NaIn2GaCl4 (P2/m)

This crystal was modelled from NaIn2GaI4 (P2/m) by replacing I by Cl.

Method
r2SCAN: meta-GGA DFT (our DFT code), gave the structure
G0W0@r2SCAN: many-body GW (VASP), at the r2SCAN geometry
PBEsol: plane-wave DFT (our DFT code), relaxed for itself

Computing times, on virtual CPUs of a shared AMD EPYC server
Method | k-points | One run
r2SCAN (our DFT code) | 3×6×3 | 29 s on 1 CPU
PBEsol (our DFT code) | 3×6×3 | 17 s on 1 CPU
SCAN (GPAW) | 3×6×3 | not given
OFR2 (VASP) | 3×6×3 | not given
Hartree-Fock (VASP) | 2×3×2 | not given
HSE06 (VASP) | 2×3×2 | not given
G0W0@r2SCAN (VASP) | 2×4×2 | not given
evGW0@PBEsol (VASP) | 2×4×2 | not given
One run is the wall time to compute the 8-atom cell from scratch, at fixed geometry with those k-points, plus any analysis of its bands, orbitals and charges, which differs between methods.

The G0W0@r2SCAN gap is rough, as its basis and k-mesh aren't fully converged.

Structure
data_NaIn2GaCl4
_symmetry_space_group_name_H-M 'P2/m'
_symmetry_Int_Tables_number 10
_cell_length_a 7.39
_cell_length_b 4.216
_cell_length_c 7.684
_cell_angle_alpha 90
_cell_angle_beta 108.21
_cell_angle_gamma 90
loop_
_atom_site_label
_atom_site_fract_x
_atom_site_fract_y
_atom_site_fract_z
Na1 0 0 0
Ga1 0.5 0.5 0
In1 0 0.5 0.5
In2 0.5 0 0.5
Cl1 0.7542 0 0.2243
Cl2 0.2287 0.5 0.2187

Na has 6 Cl at 2.87 to 2.89 Å; In has 6 Cl at 3.13 to 3.24 Å; Ga has 6 Cl at 2.99 Å.

Properties
Property | r2SCAN | G0W0@r2SCAN | PBEsol
Band gap (eV) | 1.53 | 2.63 | 1.03
Formation energy (eV/atom) | −1.134 | n/a | −0.992
Volume per atom (Å³) | 28.42 | n/a | 27.27
Bulk modulus (GPa) | n/a | n/a | 24
Harmonic-mean electron mass (m_e) | 0.394 | n/a | 0.291
Harmonic-mean hole mass (m_e) | 0.35 | n/a | n/a

In r2SCAN the valence edge is mainly Cl p, In s and Ga s. The self-consistent evGW0@PBEsol in the program VASP gives a band gap of 2.34 eV. Hartree-Fock typically makes a semiconductor's gap 5.9 eV too wide. Hartree-Fock in the program VASP disagrees on the band gap, giving 6.80 eV.

Stability
At 0 K, r2SCAN finds it unstable, with imaginary vibration at the zone centre (down to 57i cm⁻¹).